Relaxed structures: W2Mo2S7Se

One point defect at a time was put into W2Mo2S7Se: Se-on-W antisite (next to 6 S); W vacancy (next to 4 S and 2 Se). The perfect cell has 24 atoms. Its lattice was held, and the atoms relaxed.

A neutral Se-on-W antisite (next to 6 S) in W2Mo2S7Se (Cm), 24-atom cell, relaxed in PBE+D3(BJ) (VASP):
24
Lattice="-5.4835 3.1681 0.001 5.4835 3.1681 -0.001 -2.7374 -1.584 -12.2003" pbc="T T T"
Se -6.397 1.6 -10.831
Se -0.912 1.603 -10.835
S -3.661 0.017 -10.667
S -3.66 3.186 -10.663
W -1.853 0.019 -9.099
Mo -4.556 1.6 -9.102
Mo 0.927 1.603 -9.102
W -1.851 3.184 -9.098
S -0.918 1.601 -7.553
S -0.917 4.77 -7.558
S -3.662 3.184 -7.528
S 1.822 3.186 -7.527
S -4.48 1.642 -4.686
S -1.924 3.12 -4.692
S -1.849 0.035 -4.61
S 0.894 1.611 -4.616
W -0.983 1.577 -3.067
Mo -3.677 3.208 -3.066
Mo 1.855 3.22 -3.064
Se -0.643 4.291 -3.093
S 0.89 1.612 -1.518
S -1.915 3.132 -1.454
S 3.636 3.207 -1.515
S 0.985 4.814 -1.461

A neutral W vacancy (next to 4 S and 2 Se) in W2Mo2S7Se (Cm), 24-atom cell, relaxed in PBE+D3(BJ) (VASP):
23
Lattice="-5.4835 3.1681 0.001 5.4835 3.1681 -0.001 -2.7374 -1.584 -12.2003" pbc="T T T"
Se -0.783 1.29 -10.889
Se -6.246 1.923 -10.909
S -3.695 -0.002 -10.573
S -3.282 3.171 -10.39
Mo 0.968 1.501 -9.052
W -1.866 -0.003 -8.972
Mo -4.513 1.684 -9.047
S -1.054 4.587 -7.756
S -1.024 1.652 -7.658
S 1.729 3.166 -7.493
S -3.861 3.17 -7.365
S -1.831 -0.004 -4.671
S -4.576 1.586 -4.659
S 0.905 1.589 -4.663
S -1.833 3.177 -4.664
W -0.921 1.587 -3.108
Mo -3.665 3.172 -3.098
Mo 1.82 3.171 -3.098
W -0.911 4.754 -3.095
S 0.892 1.588 -1.551
S -1.826 3.169 -1.533
S 3.659 3.172 -1.534
S 0.914 4.756 -1.529
